Relaxed structures: ZrSiO4

Films of ZrSiO4 with (001) faces were cut to different thicknesses. Each has the bulk's composition, and bare surfaces. The in-plane lattice was held at the bulk's, and all atoms relaxed.

The (001) surface of ZrSiO4 (I41/a), 13.1 Å film, relaxed in PBEsol:
30
Lattice="4.7343 0 0 0 4.7343 0 0 0 25.1052" pbc="T T F"
O 1.155 1.424 6.472
O 3.579 3.31 6.472
Si 0 2.367 7.196
Zr 2.367 0 7.37
O 3.92 1.185 8.07
O 0.814 3.55 8.07
O 1.6 1.124 9.144
O 3.135 3.611 9.144
Zr 0 0 9.928
Si 2.367 2.367 9.929
O 3.6 1.609 10.741
O 1.134 3.125 10.741
O 1.135 0.754 11.74
O 3.6 3.98 11.74
Si 2.367 0 12.553
Zr 0 2.367 12.553
O 3.121 1.233 13.365
O 1.613 3.502 13.365
O 0.758 1.233 14.364
O 3.976 3.502 14.364
Si 0 0 15.176
Zr 2.367 2.367 15.177
O 3.491 0.768 15.961
O 1.244 3.967 15.961
O 1.182 1.553 17.035
O 3.552 3.181 17.035
Zr 2.367 0 17.736
Si 0 2.367 17.91
O 3.791 1.212 18.633
O 0.943 3.523 18.633
